Relaxed structures from a DFT study of interstitial Na in RuSi (P213)

They can include metastable forms and reference structures, such as a clean host or a free molecule. Learned potentials proposed many of the starting structures, and made any amorphous part.

A periodic cell (NaRu80Si80, charge -1), relaxed in r2SCAN:
161
Lattice="4.7051 9.4102 9.4102 9.4102 -4.7051 9.4102 4.7051 9.4102 -9.4102" pbc="T T T"
Ru 6.49 8.877 -6.518
Si 5.132 7.52 -5.121
Si 7.454 9.002 -4.297
Si 7.459 13.696 -4.282
Ru 5.277 5.297 -4.164
Ru 5.248 9.973 -4.145
Ru 4.133 7.617 -2.896
Ru 8.819 7.628 -2.917
Ru 8.829 12.321 -2.903
Si 6.624 6.673 -2.764
Si 6.622 11.353 -2.771
Si 8.903 5.125 -1.951
Si 8.954 9.839 -1.95
Si 8.988 14.536 -1.951
Si 4.278 5.129 -1.929
Ru 6.469 4.164 -1.788
Ru 6.472 8.867 -1.787
Ru 11.138 8.905 -1.785
Ru 7.582 6.52 -0.56
Ru 7.593 11.209 -0.566
Ru 3.048 1.787 -0.481
Si 5.18 2.777 -0.371
Ru 12.128 6.618 -0.422
Si 5.101 7.472 -0.415
Si 9.787 7.483 -0.394
Si 9.81 12.18 -0.444
Si 7.462 4.304 0.425
Si 12.084 4.331 0.425
Si 7.442 9.004 0.416
Si 7.45 13.723 0.394
Ru 0.579 0.676 0.529
Si 2.777 4.297 0.496
Si 12.094 9.004 0.461
Ru 9.976 14.715 0.526
Ru 5.254 5.266 0.579
Ru 9.873 5.255 0.612
Ru 5.25 9.976 0.572
Ru 9.939 9.988 0.566
Ru 8.869 12.362 1.732
Ru 8.847 17.095 1.739
Ru 4.173 2.902 1.839
Ru 8.829 2.887 1.797
Ru 4.135 7.62 1.79
Ru 8.8 7.624 1.797
Ru 13.515 7.659 1.895
Si 6.661 11.365 1.874
Si 11.323 11.373 1.939
Si 11.345 16.078 1.917
Si 1.954 1.944 1.957
Si 6.647 1.921 1.973
Si 6.617 6.649 1.957
Si 11.283 6.651 1.961
Si 13.691 5.16 2.747
Si 8.994 9.807 2.743
Si 9.001 14.594 2.681
Si 4.289 0.407 2.786
Si 4.309 5.105 2.784
Si 8.959 5.089 2.8
Si 13.7 9.852 2.816
Ru 6.517 4.131 2.927
Ru 11.171 4.151 2.904
Ru 11.164 8.85 2.944
Ru 6.485 8.863 2.943
Ru 11.19 13.592 2.9
Ru 7.669 11.241 4.036
Ru 12.347 1.889 4.094
Ru 12.288 11.208 4.143
Ru 12.316 15.927 4.13
Ru 2.905 1.788 4.161
Ru 7.653 1.753 4.159
Ru 7.606 6.491 4.153
Ru 12.289 6.483 4.16
Si 9.856 2.714 4.305
Si 5.119 2.767 4.3
Si 5.132 7.444 4.277
Si 9.801 7.454 4.295
Si 14.504 7.473 4.298
Si 9.857 12.181 4.27
Si 14.509 12.178 4.295
Si 7.74 13.84 4.858
Si 7.43 -0.419 5.144
Si 7.49 4.26 5.123
Si 12.164 4.282 5.118
Si 12.147 9.004 5.135
Si 7.484 9.057 5.148
Si 12.171 13.721 5.098
Ru 5.277 5.203 5.241
Ru 10.086 0.423 5.276
Ru 5.252 0.579 5.265
Ru 9.961 5.238 5.273
Ru 9.941 9.982 5.275
Ru 14.662 9.982 5.27
Ru 5.338 10.116 5.258
Ru 14.649 14.666 5.273
Si 6.458 12.198 5.843
Ru 4.169 7.463 6.425
Ru 8.868 2.871 6.515
Ru 8.859 7.594 6.49
Ru 13.531 7.623 6.489
Ru 13.489 12.321 6.473
Ru 8.797 12.375 6.459
Ru 8.781 -1.752 6.591
Si 6.645 6.594 6.626
Si 11.325 6.645 6.639
Si 11.304 11.363 6.646
Si 16.046 11.356 6.639
Si 6.569 -2.764 6.716
Si 6.64 1.93 6.653
Si 11.344 1.93 6.657
Si 8.972 0.466 7.487
Si 9 5.091 7.47
Si 13.678 5.119 7.47
Si 8.987 9.823 7.466
Si 13.679 9.83 7.463
Ru 6.491 4.131 7.607
Ru 11.198 4.126 7.632
Ru 6.603 8.768 7.644
Ru 15.88 8.847 7.612
Ru 11.183 8.858 7.618
Si 5.91 10.938 7.62
Ru 15.736 13.529 7.637
Ru 11.153 -0.582 7.757
Ru 7.654 6.459 8.842
Ru 12.305 6.499 8.835
Ru 12.3 11.209 8.839
Ru 7.6 1.801 8.88
Ru 12.304 1.778 8.869
Si 5.096 7.486 8.929
Ru 16.999 11.21 8.853
Si 9.809 2.776 9.018
Si 9.831 7.462 8.996
Si 14.502 7.469 8.98
Si 14.477 12.162 9.016
Si 9.562 -1.737 9.129
Si 7.46 4.288 9.824
Si 12.172 4.298 9.833
Si 12.175 8.993 9.811
Si 7.494 8.995 9.857
Ru 14.629 9.966 9.946
Ru 9.941 0.586 10.024
Ru 9.977 5.257 9.99
Ru 10.007 9.958 10.014
Ru 8.83 2.924 11.219
Ru 8.85 7.611 11.203
Ru 13.517 7.598 11.194
Si 16.053 11.38 11.28
Si 11.346 1.949 11.366
Si 11.323 6.632 11.363
Si 13.701 9.826 12.147
Si 8.994 5.123 12.188
Si 13.692 5.106 12.203
Ru 15.935 8.872 12.23
Ru 11.199 -0.573 12.342
Ru 11.19 8.832 12.345
Ru 11.199 4.139 12.354
Ru 12.331 1.76 13.53
Si 14.332 7.559 13.504
Ru 12.282 6.483 13.583
Si 9.81 7.47 13.714
Si 12.182 4.259 14.569
Na 13.348 4.943 16.944

A periodic cell (NaRu80Si80, atomic moments summing to 1.1 μB), relaxed in r2SCAN:
161
Lattice="4.7051 9.4102 9.4102 9.4102 -4.7051 9.4102 4.7051 9.4102 -9.4102" pbc="T T T"
Ru 6.486 8.766 -6.494
Si 5.105 7.477 -5.109
Si 7.48 8.987 -4.281
Si 7.464 13.687 -4.312
Ru 5.258 9.965 -4.168
Ru 5.259 5.287 -4.146
Ru 4.134 7.632 -2.923
Ru 8.872 7.639 -2.897
Ru 8.837 12.303 -2.941
Si 6.647 6.653 -2.764
Si 6.637 11.328 -2.788
Si 8.931 14.46 -1.969
Si 4.291 5.142 -1.946
Si 9.002 5.139 -1.941
Si 9.005 9.839 -1.942
Ru 6.494 4.157 -1.797
Ru 6.495 8.857 -1.801
Ru 11.207 8.881 -1.79
Ru 2.867 2.021 -0.666
Ru 7.622 6.509 -0.568
Ru 12.321 6.548 -0.563
Ru 7.624 11.2 -0.573
Si 5.127 2.772 -0.418
Si 5.131 7.478 -0.417
Si 9.826 7.496 -0.416
Si 9.82 12.195 -0.412
Si 2.776 4.312 0.401
Si 7.479 4.305 0.402
Si 12.142 4.343 0.41
Si 7.477 9.003 0.405
Si 12.171 9.028 0.413
Si 7.431 13.664 0.407
Ru 9.983 14.703 0.544
Ru 0.482 0.661 0.595
Ru 5.283 5.277 0.562
Ru 9.964 5.296 0.566
Ru 5.28 9.967 0.557
Ru 9.973 9.995 0.568
Ru 8.789 17.05 1.715
Ru 4.175 2.919 1.802
Ru 8.86 2.935 1.781
Ru 4.158 7.623 1.789
Ru 8.843 7.637 1.789
Ru 13.526 7.671 1.794
Ru 8.841 12.339 1.785
Si 1.94 1.992 1.888
Si 6.652 6.654 1.94
Si 11.34 6.673 1.937
Si 11.36 11.344 1.948
Si 6.644 11.354 1.934
Si 6.685 1.996 1.97
Si 11.547 15.755 2.111
Si 8.997 14.538 2.749
Si 4.398 0.395 2.817
Si 4.296 5.118 2.756
Si 8.993 5.145 2.769
Si 13.676 5.13 2.788
Si 8.987 9.834 2.769
Si 13.711 9.848 2.77
Ru 6.512 4.179 2.924
Ru 11.194 4.174 2.916
Ru 6.497 8.859 2.923
Ru 11.182 8.864 2.929
Ru 11.218 13.537 2.942
Ru 2.906 1.755 4.107
Ru 7.63 1.827 4.149
Ru 12.326 1.817 4.104
Ru 12.314 6.515 4.14
Ru 7.613 11.213 4.135
Ru 7.622 6.52 4.157
Ru 12.32 11.197 4.154
Ru 12.349 15.873 4.248
Si 5.112 2.766 4.261
Si 9.825 2.8 4.289
Si 5.123 7.457 4.258
Si 9.812 7.501 4.314
Si 14.526 7.47 4.272
Si 9.813 12.173 4.287
Si 14.532 12.177 4.282
Si 7.496 -0.373 5.146
Si 7.47 4.313 5.127
Si 12.171 4.311 5.117
Si 7.46 9.015 5.141
Si 12.163 9.002 5.125
Si 7.467 13.744 5.1
Ru 9.969 0.601 5.242
Si 12.159 13.681 5.156
Ru 5.279 0.573 5.266
Ru 5.257 5.267 5.266
Ru 9.972 5.293 5.274
Ru 5.268 9.978 5.286
Ru 9.956 9.98 5.281
Ru 14.673 9.96 5.252
Ru 14.7 14.696 5.276
Ru 4.106 7.603 6.422
Ru 8.857 -1.761 6.492
Ru 8.845 2.941 6.499
Ru 8.826 7.644 6.529
Ru 13.54 7.614 6.475
Ru 13.571 12.34 6.482
Ru 8.838 12.375 6.451
Si 6.659 -2.741 6.643
Si 6.65 1.957 6.641
Si 11.349 1.957 6.636
Si 6.623 11.418 6.597
Si 11.348 11.367 6.632
Si 15.993 11.383 6.591
Si 6.668 6.617 6.651
Si 11.339 6.666 6.65
Si 8.987 0.459 7.451
Si 9.027 5.128 7.476
Si 13.7 5.127 7.455
Si 13.697 9.818 7.45
Si 8.972 9.885 7.482
Ru 11.189 -0.459 7.57
Ru 6.485 4.157 7.615
Ru 11.211 4.152 7.614
Ru 15.878 8.81 7.605
Ru 11.197 8.872 7.62
Ru 15.905 13.604 7.621
Ru 6.419 8.798 7.671
Si 4.833 7.247 8.609
Ru 12.333 6.5 8.842
Ru 16.871 11.144 8.787
Ru 12.373 11.232 8.805
Ru 7.623 1.817 8.854
Ru 12.341 1.816 8.853
Ru 7.653 6.472 8.9
Si 9.828 -1.856 8.982
Si 9.835 2.788 9.007
Si 14.529 7.45 8.987
Si 14.538 12.194 8.984
Si 9.85 7.489 9.053
Si 7.488 4.261 9.812
Si 12.202 4.294 9.816
Si 12.285 8.994 9.785
Na 7.936 9.407 9.922
Ru 9.98 0.59 9.968
Ru 10.011 5.247 9.973
Ru 14.649 9.948 9.977
Ru 10.199 10.007 9.999
Si 6.22 8 10.118
Ru 8.855 2.925 11.219
Ru 13.572 7.599 11.204
Si 11.362 1.945 11.337
Ru 8.97 7.526 11.325
Si 16.008 11.362 11.331
Si 11.362 6.648 11.366
Si 9.072 5.128 12.218
Si 13.714 5.119 12.175
Si 13.697 9.818 12.188
Ru 11.205 -0.56 12.314
Ru 11.227 4.138 12.327
Ru 15.908 8.86 12.32
Ru 11.279 8.858 12.38
Ru 12.321 1.775 13.532
Ru 12.357 6.496 13.557
Si 9.867 7.475 13.718
Si 14.543 7.483 13.701
Si 12.168 4.317 14.519
Si 13.683 5.14 16.879

A periodic cell (NaRu36Si36, charge +1), relaxed in HSE06:
73
Lattice="0 -4.7051 -9.4102 -9.4102 0 4.7051 -4.7051 9.4102 0" pbc="T T T"
Si -2.037 -0.43 -8.942
Ru -5.297 2.935 -7.649
Si -2.829 -2.783 -7.454
Si -5.15 -4.363 -6.631
Si -5.131 0.398 -6.63
Si -5.132 5.09 -6.643
Ru -2.951 -0.582 -6.471
Ru -7.666 4.088 -6.492
Ru -7.663 -0.609 -6.415
Ru -6.427 -2.969 -5.263
Ru -1.821 -2.985 -5.302
Ru -6.512 1.751 -5.284
Ru -11.19 1.725 -5.231
Si -4.278 -1.976 -5.106
Si -9.023 2.737 -5.105
Si -4.311 2.729 -5.128
Si -9.246 -1.711 -4.951
Si -1.955 -0.486 -4.281
Si -6.646 -0.435 -4.265
Si -11.347 4.255 -4.263
Si -6.663 4.255 -4.319
Ru -4.134 5.192 -4.196
Ru -8.846 -4.079 -4.144
Ru -4.159 0.532 -4.136
Ru -8.848 0.558 -4.087
Ru -8.848 5.229 -4.132
Ru -5.285 2.895 -2.954
Ru -5.274 7.427 -3.005
Ru -5.315 -1.851 -2.938
Ru -9.986 2.882 -2.902
Ru -10.012 -1.775 -2.819
Si -12.188 1.914 -2.754
Si -7.468 1.948 -2.794
Si -7.496 6.637 -2.787
Si -7.484 -2.796 -2.729
Si -2.823 1.915 -2.705
Si -5.191 0.344 -1.978
Si -9.829 5.094 -1.96
Si -5.142 5.104 -2.004
Na -0.844 0.137 -1.895
Si -9.811 0.388 -1.878
Ru -12.339 4.097 -1.808
Ru -7.628 4.127 -1.804
Ru -2.97 4.147 -1.784
Ru -7.624 -0.603 -1.746
Ru -3.105 -0.628 -1.747
Ru -6.477 1.781 -0.647
Ru -11.18 6.418 -0.563
Ru -6.517 6.506 -0.581
Ru -11.211 1.745 -0.544
Si -9.124 2.791 -0.512
Si -9.004 -2.01 -0.423
Ru -1.95 1.876 -0.421
Si -4.289 2.729 -0.415
Si -9.027 7.388 -0.372
Si -4.322 7.452 -0.446
Si -6.498 4.399 0.279
Si -6.635 -0.423 0.437
Si -11.38 4.24 0.401
Si -6.749 9.008 0.445
Ru -4.236 0.528 0.615
Ru -8.779 0.605 0.578
Ru -8.802 5.179 0.587
Ru -4.179 5.282 0.574
Si -7.522 2.49 1.31
Ru -5.295 2.934 1.752
Ru -9.986 7.525 1.801
Ru -10.001 2.904 1.855
Si -12.197 6.554 1.936
Si -7.481 6.628 1.939
Si -9.853 5.121 2.77
Ru -12.255 8.715 2.948
Si -8.387 1.396 3.04

A periodic cell (NaRu36Si36, net moment 1 μB), relaxed in HSE06:
73
Lattice="0 -4.7051 -9.4102 -9.4102 0 4.7051 -4.7051 9.4102 0" pbc="T T T"
Ru -5.29 2.952 -7.699
Si -2.735 -2.702 -7.492
Si -5.106 0.467 -6.681
Si -5.119 -4.22 -6.645
Ru -7.601 -0.435 -6.564
Si -5.108 5.15 -6.642
Ru -2.904 -0.533 -6.485
Ru -7.599 4.191 -6.502
Ru -6.46 -2.615 -5.379
Ru -1.724 -2.868 -5.327
Ru -6.438 1.849 -5.301
Ru -11.128 1.798 -5.239
Si -4.26 -1.896 -5.095
Si -8.934 -1.842 -5.125
Si -8.954 2.82 -5.067
Si -4.259 2.778 -5.102
Si -11.305 -0.388 -4.332
Si -6.572 -0.362 -4.344
Si -1.946 -0.391 -4.288
Si -6.533 4.321 -4.347
Na -10.878 4.757 -4.21
Ru -8.899 -4.011 -4.093
Ru -8.749 0.6 -4.147
Ru -4.114 0.601 -4.122
Ru -8.612 5.333 -4.127
Ru -4.108 5.298 -4.142
Si -12.557 3.349 -3.995
Ru -5.288 7.64 -2.987
Ru -5.226 -1.754 -2.879
Ru -9.961 -1.685 -2.921
Ru -5.241 2.926 -2.926
Si -7.453 -2.663 -2.814
Si -7.437 1.97 -2.754
Si -2.732 1.986 -2.753
Ru -9.86 2.85 -2.807
Si -7.468 6.744 -2.764
Si -11.967 1.688 -2.586
Si -5.141 5.077 -1.97
Si -5.084 0.435 -1.927
Si -9.708 0.464 -1.911
Si -9.713 5.128 -1.899
Ru -7.57 -0.533 -1.761
Ru -2.882 -0.499 -1.764
Ru -12.318 4.094 -1.775
Ru -7.558 4.148 -1.75
Ru -2.898 4.188 -1.79
Si -4.523 7.323 -0.809
Ru -6.444 1.808 -0.571
Ru -1.757 1.86 -0.568
Ru -11.191 6.491 -0.596
Ru -6.562 6.486 -0.603
Ru -11.148 1.776 -0.468
Si -8.954 -1.917 -0.436
Si -8.951 2.782 -0.396
Si -4.26 2.803 -0.427
Si -9.015 7.521 -0.427
Si -6.623 -0.37 0.437
Si -11.318 4.32 0.416
Si -6.657 4.329 0.422
Si -6.643 9.084 0.421
Ru -8.852 5.316 0.54
Ru -4.1 5.357 0.542
Ru -8.791 0.607 0.601
Ru -4.113 0.621 0.58
Ru -5.237 3.014 1.717
Ru -9.943 2.97 1.792
Ru -9.954 7.663 1.776
Si -7.432 2.031 1.906
Si -12.108 6.655 1.925
Si -7.493 6.702 1.928
Si -9.785 5.169 2.745
Si -9.78 0.463 2.781
Ru -12.347 8.807 2.939

A periodic cell (NaRu36Si36, charge -1), relaxed in HSE06:
73
Lattice="0 -4.7051 -9.4102 -9.4102 0 4.7051 -4.7051 9.4102 0" pbc="T T T"
Si -2.025 -0.449 -8.942
Ru -5.291 2.925 -7.641
Si -2.838 -2.786 -7.457
Si -5.132 5.097 -6.667
Si -5.158 -4.372 -6.611
Si -5.14 0.369 -6.621
Ru -2.96 -0.602 -6.454
Ru -7.667 4.069 -6.485
Ru -7.684 -0.629 -6.384
Ru -1.821 -3.003 -5.318
Ru -6.518 1.735 -5.283
Ru -6.398 -2.953 -5.201
Ru -11.192 1.688 -5.229
Si -4.265 -1.979 -5.081
Si -9.023 2.701 -5.106
Si -4.306 2.711 -5.145
Si -9.235 -1.781 -4.97
Si -1.951 -0.471 -4.267
Si -6.658 4.244 -4.329
Ru -8.844 -4.062 -4.16
Si -6.645 -0.457 -4.241
Si -11.353 4.276 -4.236
Ru -4.128 5.206 -4.201
Ru -8.836 0.535 -4.052
Ru -4.18 0.503 -4.121
Ru -8.835 5.225 -4.124
Ru -5.278 2.896 -2.978
Ru -5.32 7.397 -2.996
Ru -5.299 -1.864 -2.894
Ru -10.007 2.886 -2.912
Ru -10.014 -1.775 -2.819
Si -12.215 1.933 -2.763
Si -7.445 1.925 -2.792
Si -7.501 6.621 -2.771
Si -7.481 -2.804 -2.711
Si -2.85 1.91 -2.699
Si -5.169 0.328 -1.951
Si -9.825 5.098 -1.957
Si -5.162 5.126 -2.045
Na -0.758 0.191 -1.908
Si -9.797 0.39 -1.832
Ru -12.349 4.13 -1.818
Ru -7.618 4.117 -1.823
Ru -2.996 4.15 -1.776
Ru -7.603 -0.619 -1.721
Ru -3.071 -0.633 -1.746
Ru -6.429 1.787 -0.657
Ru -11.322 1.754 -0.56
Si -9.248 2.797 -0.603
Ru -11.161 6.403 -0.543
Ru -6.512 6.519 -0.545
Si -4.308 7.446 -0.456
Si -9.022 -1.987 -0.406
Ru -1.969 1.869 -0.419
Si -4.277 2.717 -0.392
Si -9.012 7.38 -0.357
Si -6.4 4.394 0.201
Si -11.402 4.235 0.41
Si -6.732 9.003 0.438
Si -6.651 -0.378 0.489
Ru -8.768 0.711 0.493
Ru -4.237 0.507 0.63
Ru -8.776 5.114 0.592
Ru -4.166 5.273 0.589
Si -7.677 2.723 1.131
Ru -5.345 2.919 1.772
Ru -9.982 7.503 1.804
Ru -10.056 2.919 1.865
Si -7.478 6.61 1.936
Si -12.22 6.581 1.96
Si -9.862 5.101 2.786
Si -8.214 1.452 2.904
Ru -12.196 8.733 3.008

A periodic cell (NaRu36Si36, charge +1), relaxed in DD-RSH-CAM:
73
Lattice="0 -4.7051 -9.4102 -9.4102 0 4.7051 -4.7051 9.4102 0" pbc="T T T"
Si -2.036 -0.432 -8.938
Ru -5.294 2.929 -7.644
Si -2.833 -2.782 -7.455
Si -5.152 -4.362 -6.631
Si -5.132 0.398 -6.632
Si -5.133 5.09 -6.642
Ru -2.943 -0.572 -6.473
Ru -7.661 4.097 -6.496
Ru -7.654 -0.599 -6.415
Ru -6.424 -2.965 -5.254
Ru -1.826 -2.984 -5.295
Ru -6.516 1.757 -5.281
Ru -11.193 1.727 -5.222
Si -4.274 -1.971 -5.108
Si -9.022 2.742 -5.107
Si -4.31 2.732 -5.131
Si -9.248 -1.707 -4.951
Si -1.952 -0.491 -4.279
Si -6.644 -0.434 -4.263
Si -11.347 4.254 -4.26
Si -6.661 4.252 -4.317
Ru -4.138 5.188 -4.203
Ru -8.849 -4.085 -4.148
Ru -4.161 0.528 -4.143
Ru -8.853 0.557 -4.094
Ru -8.852 5.227 -4.138
Ru -5.279 2.889 -2.95
Ru -5.263 7.414 -3.005
Ru -5.313 -1.859 -2.935
Ru -9.983 2.875 -2.897
Ru -10.01 -1.785 -2.812
Si -12.19 1.913 -2.754
Si -7.47 1.949 -2.799
Si -7.496 6.638 -2.788
Si -7.487 -2.799 -2.73
Si -2.825 1.914 -2.705
Si -5.194 0.345 -1.98
Si -9.831 5.094 -1.959
Si -5.143 5.104 -2
Na -0.843 0.132 -1.896
Si -9.813 0.388 -1.878
Ru -7.616 -0.598 -1.752
Ru -3.11 -0.621 -1.753
Ru -12.33 4.104 -1.811
Ru -7.622 4.135 -1.812
Ru -2.963 4.154 -1.786
Ru -6.48 1.787 -0.649
Ru -11.184 6.421 -0.558
Ru -6.525 6.516 -0.576
Ru -11.218 1.744 -0.536
Si -9.125 2.794 -0.513
Si -9.002 -2.008 -0.426
Ru -1.954 1.875 -0.418
Si -4.29 2.732 -0.413
Si -9.029 7.39 -0.372
Si -4.322 7.452 -0.446
Si -6.497 4.401 0.279
Si -6.634 -0.424 0.438
Si -11.378 4.238 0.403
Si -6.75 9.008 0.448
Ru -4.244 0.523 0.611
Ru -8.78 0.601 0.57
Ru -8.809 5.174 0.58
Ru -4.182 5.28 0.566
Si -7.524 2.493 1.308
Ru -5.295 2.926 1.76
Ru -9.984 7.518 1.806
Ru -10 2.896 1.863
Si -12.196 6.55 1.936
Si -7.485 6.628 1.937
Si -9.854 5.122 2.771
Ru -12.248 8.713 2.947
Si -8.384 1.397 3.04

A periodic cell (NaRu36Si36, net moment 1 μB), relaxed in DD-RSH-CAM:
73
Lattice="0 -4.7051 -9.4102 -9.4102 0 4.7051 -4.7051 9.4102 0" pbc="T T T"
Ru -5.282 2.957 -7.695
Si -2.736 -2.704 -7.49
Si -5.106 0.468 -6.672
Si -5.121 -4.214 -6.648
Ru -7.597 -0.422 -6.57
Si -5.104 5.153 -6.647
Ru -2.902 -0.533 -6.476
Ru -7.598 4.196 -6.512
Ru -6.5 -2.623 -5.396
Ru -1.718 -2.869 -5.325
Ru -6.445 1.86 -5.3
Ru -11.128 1.804 -5.239
Si -4.272 -1.916 -5.095
Si -8.947 -1.821 -5.132
Si -8.947 2.822 -5.068
Si -4.26 2.784 -5.105
Si -6.514 4.317 -4.355
Si -11.305 -0.388 -4.324
Si -6.57 -0.365 -4.337
Si -1.952 -0.391 -4.28
Ru -8.754 0.596 -4.153
Na -10.854 4.764 -4.207
Ru -8.893 -3.999 -4.113
Ru -4.129 0.599 -4.13
Ru -8.584 5.318 -4.125
Ru -4.115 5.287 -4.149
Si -12.553 3.359 -4.002
Ru -5.276 7.63 -2.982
Ru -5.22 -1.776 -2.869
Ru -9.954 -1.691 -2.914
Ru -5.234 2.918 -2.92
Si -7.445 -2.669 -2.817
Si -7.437 1.973 -2.752
Si -2.739 1.983 -2.752
Ru -9.853 2.836 -2.804
Si -7.474 6.743 -2.757
Si -11.97 1.691 -2.577
Si -5.146 5.074 -1.969
Si -5.086 0.43 -1.933
Si -9.71 0.459 -1.907
Si -9.715 5.125 -1.898
Ru -7.559 -0.524 -1.775
Ru -2.863 -0.482 -1.77
Ru -12.31 4.102 -1.781
Ru -2.895 4.199 -1.795
Ru -7.555 4.148 -1.737
Si -4.528 7.303 -0.811
Ru -6.444 1.808 -0.565
Ru -1.763 1.873 -0.555
Ru -11.198 6.498 -0.588
Ru -6.577 6.494 -0.593
Ru -11.147 1.781 -0.46
Si -8.947 -1.918 -0.443
Si -8.947 2.783 -0.391
Si -4.255 2.805 -0.426
Si -9.011 7.523 -0.431
Si -6.62 -0.373 0.429
Si -11.317 4.316 0.418
Si -6.658 4.328 0.431
Si -6.641 9.085 0.42
Ru -8.866 5.316 0.537
Ru -4.096 5.354 0.541
Ru -8.796 0.598 0.59
Ru -4.117 0.616 0.574
Ru -5.231 3.008 1.726
Ru -9.94 2.959 1.8
Ru -9.963 7.662 1.781
Si -7.442 2.036 1.89
Si -12.116 6.655 1.924
Si -7.494 6.707 1.921
Si -9.791 5.164 2.744
Si -9.793 0.466 2.776
Ru -12.351 8.821 2.952

A periodic cell (NaRu36Si36, charge -1), relaxed in DD-RSH-CAM:
73
Lattice="0 -4.7051 -9.4102 -9.4102 0 4.7051 -4.7051 9.4102 0" pbc="T T T"
Si -2.028 -0.44 -8.939
Ru -5.292 2.915 -7.629
Si -2.846 -2.786 -7.451
Si -5.13 5.096 -6.669
Si -5.155 -4.375 -6.609
Si -5.146 0.37 -6.622
Ru -2.953 -0.594 -6.461
Ru -7.659 4.077 -6.487
Ru -7.69 -0.625 -6.375
Ru -1.823 -3.004 -5.308
Ru -6.523 1.738 -5.274
Ru -6.395 -2.963 -5.199
Ru -11.199 1.705 -5.229
Si -4.264 -1.979 -5.088
Si -9.024 2.707 -5.105
Si -4.304 2.713 -5.146
Si -9.249 -1.777 -4.967
Si -1.951 -0.472 -4.262
Si -6.654 4.238 -4.325
Ru -8.85 -4.061 -4.17
Si -6.647 -0.459 -4.238
Si -11.36 4.268 -4.247
Ru -4.129 5.201 -4.209
Ru -4.181 0.498 -4.131
Ru -8.834 5.222 -4.129
Ru -8.845 0.533 -4.049
Ru -5.266 2.885 -2.97
Ru -5.289 7.415 -3.001
Ru -5.297 -1.872 -2.897
Ru -10.007 2.887 -2.91
Ru -10.011 -1.783 -2.811
Si -12.213 1.931 -2.756
Si -7.447 1.93 -2.8
Si -7.49 6.632 -2.782
Si -7.482 -2.811 -2.715
Si -2.856 1.908 -2.692
Si -5.179 0.328 -1.955
Si -9.824 5.097 -1.96
Si -5.158 5.129 -2.046
Na -0.769 0.191 -1.883
Ru -3.08 -0.622 -1.751
Si -9.802 0.381 -1.835
Ru -12.34 4.137 -1.817
Ru -7.604 4.124 -1.841
Ru -2.994 4.161 -1.778
Ru -7.597 -0.615 -1.726
Ru -6.446 1.793 -0.655
Ru -11.304 1.749 -0.55
Si -9.235 2.803 -0.606
Ru -6.511 6.537 -0.553
Ru -11.159 6.407 -0.539
Si -9.015 -1.995 -0.417
Ru -1.985 1.878 -0.406
Si -4.282 2.721 -0.388
Si -9.001 7.374 -0.356
Si -4.307 7.457 -0.445
Si -6.393 4.399 0.181
Si -11.396 4.232 0.409
Si -6.742 9.003 0.447
Si -6.643 -0.389 0.477
Ru -8.772 0.682 0.516
Ru -4.252 0.502 0.634
Ru -8.772 5.093 0.588
Ru -4.173 5.277 0.582
Si -7.676 2.733 1.14
Ru -5.346 2.919 1.769
Ru -9.971 7.491 1.809
Ru -10.061 2.907 1.877
Si -12.207 6.569 1.946
Si -7.48 6.608 1.937
Si -9.864 5.102 2.793
Si -8.216 1.461 2.912
Ru -12.212 8.731 2.972

A periodic cell (NaRu36Si36, net moment 1 μB), relaxed in HSE06:
73
Lattice="0 -4.7051 -9.4102 -9.4102 0 4.7051 -4.7051 9.4102 0" pbc="T T T"
Si -2.041 -0.449 -8.96
Ru -5.296 2.919 -7.657
Si -2.818 -2.787 -7.478
Si -5.138 -4.399 -6.622
Si -5.101 0.418 -6.64
Si -5.141 5.066 -6.648
Ru -7.646 -0.619 -6.5
Ru -2.928 -0.581 -6.466
Ru -7.667 4.062 -6.502
Ru -6.474 -2.955 -5.36
Ru -1.836 -3.014 -5.332
Ru -11.197 1.7 -5.251
Ru -6.509 1.737 -5.3
Si -4.282 -1.985 -5.126
Si -9.035 2.718 -5.12
Si -4.307 2.718 -5.129
Si -9.211 -1.673 -4.941
Si -1.945 -0.489 -4.286
Si -6.655 -0.447 -4.327
Si -6.674 4.237 -4.327
Si -11.352 4.258 -4.269
Ru -4.146 5.16 -4.21
Ru -8.851 -4.083 -4.134
Ru -4.166 0.518 -4.143
Ru -8.836 0.551 -4.109
Ru -8.877 5.214 -4.15
Ru -5.353 -1.862 -2.98
Ru -5.303 2.879 -2.955
Ru -5.315 7.33 -3.019
Ru -9.994 2.872 -2.911
Ru -10.016 -1.77 -2.83
Si -12.187 1.909 -2.764
Si -7.485 1.94 -2.777
Si -7.527 6.59 -2.763
Si -7.509 -2.79 -2.74
Si -2.816 1.891 -2.721
Si -5.224 0.342 -1.995
Si -9.849 5.075 -1.957
Si -5.171 5.078 -1.99
Na -0.889 -0.027 -1.867
Si -9.815 0.407 -1.874
Ru -3.151 -0.655 -1.766
Ru -7.639 -0.6 -1.755
Ru -12.344 4.092 -1.823
Ru -7.652 4.109 -1.788
Ru -2.977 4.123 -1.796
Ru -6.465 1.786 -0.63
Ru -11.219 6.423 -0.581
Ru -11.226 1.753 -0.547
Ru -6.539 6.469 -0.548
Si -4.322 7.397 -0.465
Si -9.03 -2.021 -0.429
Ru -1.921 1.843 -0.442
Si -4.274 2.716 -0.434
Si -9.065 2.771 -0.409
Si -9.067 7.386 -0.379
Si -6.671 -0.454 0.422
Si -11.387 4.236 0.38
Si -6.623 4.329 0.371
Si -6.775 8.976 0.448
Ru -4.23 0.513 0.614
Ru -8.801 0.609 0.577
Ru -8.871 5.201 0.577
Ru -4.164 5.276 0.575
Si -7.228 2.098 1.55
Ru -5.201 2.951 1.745
Ru -10.033 2.899 1.839
Ru -10.025 7.53 1.79
Si -12.245 6.559 1.941
Si -7.483 6.602 1.915
Si -9.866 5.098 2.745
Ru -12.266 8.729 2.975
Si -8.607 1.366 3.067
